Relaxed structures: Sr3Zn4Sb4

One point defect at a time was put into Sr3Zn4Sb4: Zn vacancy; Sb-on-Zn antisite; Sr vacancy (17-fold site). The perfect cell has 33 atoms. Its lattice was held, and the atoms relaxed.

Sr3Zn4Sb4 (C2/m), relaxed in PBEsol:
{"group": "C2/m", "cell": {"a": 8.838, "b": 15.289, "c": 5.034, "beta": 124.72}, "sites": [["Sb", "4h", 0, 0.2152, 0.5], ["Sb", "4i", 0.2126, 0.5, 0.7136], ["Sr", "2c", 0, 0, 0.5], ["Sr", "4g", 0, 0.3711, 0], ["Zn", "8j", 0.1805, 0.1729, 0.1814]]}

A neutral Zn vacancy in Sr3Zn4Sb4 (C2/m), 33-atom cell, relaxed in PBEsol:
32
Lattice="-2.517 -3.6319 7.6447 2.517 3.6319 7.6447 -10.0681 7.2638 0" pbc="T T T"
Zn 0.008 1.276 2.592
Zn -4.888 1.578 2.761
Zn -10.252 5.712 2.751
Sb -2.47 0.104 3.272
Sb -7.828 6.917 3.352
Sb -4.76 3.972 4.305
Zn -7.725 2.388 5.11
Zn -2.452 2.454 5.072
Zn -7.495 4.819 5.139
Sr -5.072 7.255 5.584
Sr -4.798 -0.144 5.696
Sr -0.171 -0.034 5.718
Sb -2.428 -1.743 7.639
Sb -7.49 1.355 7.632
Sr -0.015 3.618 7.627
Sr -5.153 3.666 7.634
Sb -7.559 8.859 7.635
Sb -2.588 1.617 7.664
Sr -9.924 3.566 7.662
Sb -2.518 5.687 7.652
Sb -7.597 5.89 7.652
Sr -4.884 -0.097 9.564
Sr -0.147 0.093 9.605
Sr -5.04 7.267 9.717
Zn -7.595 2.43 10.151
Zn -7.496 4.876 10.184
Zn -2.437 2.445 10.254
Sb -4.771 3.943 10.974
Sb -2.516 -0.004 11.978
Sb -7.879 6.909 11.963
Zn -4.879 1.582 12.541
Zn -10.272 5.767 12.545

A neutral Sb-on-Zn antisite in Sr3Zn4Sb4 (C2/m), 33-atom cell, relaxed in PBEsol:
33
Lattice="-2.517 -3.6319 7.6447 2.517 3.6319 7.6447 -10.0681 7.2638 0" pbc="T T T"
Zn -10.033 6.302 2.496
Zn -0.184 1.568 2.766
Sb -7.677 7.406 3.214
Sb -2.753 0.524 3.46
Sb -5.362 3.792 4.37
Sb -11.426 5.11 4.416
Zn -7.958 4.897 4.775
Zn -7.36 2.039 5.052
Zn -2.597 4.946 5.106
Zn -2.484 2.53 5.28
Sr -5.148 7.08 5.592
Sr 0.079 0.325 5.735
Sr -4.955 -0.156 5.831
Sr -10.142 3.646 7.428
Sb -7.598 5.616 7.407
Sr -5.039 3.551 7.636
Sb -7.586 1.442 7.687
Sb -2.594 5.74 7.688
Sb -7.581 8.838 7.699
Sb -2.575 -1.493 7.842
Sb -2.496 1.477 7.811
Sr -0.041 3.676 7.86
Sr -5.176 7.218 9.482
Sr -9.992 7.063 9.567
Sr -5.114 0.084 9.809
Zn -7.566 4.577 9.86
Zn -7.757 2.211 10.262
Zn -2.348 2.326 10.418
Zn -2.679 5.15 10.389
Sb -4.845 3.482 10.957
Sb -7.307 6.335 11.843
Sb -2.381 0.055 12.136
Zn -10.034 6.125 12.755

A neutral Sr vacancy (17-fold site) in Sr3Zn4Sb4 (C2/m), 33-atom cell, relaxed in PBEsol:
32
Lattice="-2.517 -3.6319 7.6447 2.517 3.6319 7.6447 -10.0681 7.2638 0" pbc="T T T"
Zn -0.004 1.225 2.483
Zn -10.052 5.935 2.621
Sb -2.584 -0.094 3.315
Sb -7.551 7.264 3.305
Sb -4.868 3.848 4.301
Zn -2.706 2.192 5.012
Zn -7.566 4.885 5.01
Zn -2.328 5.072 5.012
Zn -7.43 2.316 5.066
Sr -0.032 0.079 5.643
Sr -5.002 7.185 5.643
Sb -2.449 -1.35 7.617
Sb -7.619 1.35 7.617
Sr -5.19 3.537 7.579
Sr 0.156 3.727 7.579
Sb -7.581 5.775 7.627
Sb -7.521 8.753 7.627
Sb -2.48 1.743 7.733
Sr -10.068 3.632 7.65
Sb -2.554 5.521 7.733
Sr -5.034 0 9.429
Sr -0.053 0.106 9.635
Sr -4.981 7.158 9.635
Zn -7.547 2.407 10.128
Zn -7.567 4.961 10.265
Zn -2.574 2.291 10.543
Zn -2.46 4.973 10.543
Sb -4.967 3.726 10.96
Sb -2.683 -0.216 11.945
Sb -7.551 7.264 11.98
Zn -0.122 1.316 12.71
Zn -10.053 6.01 12.655
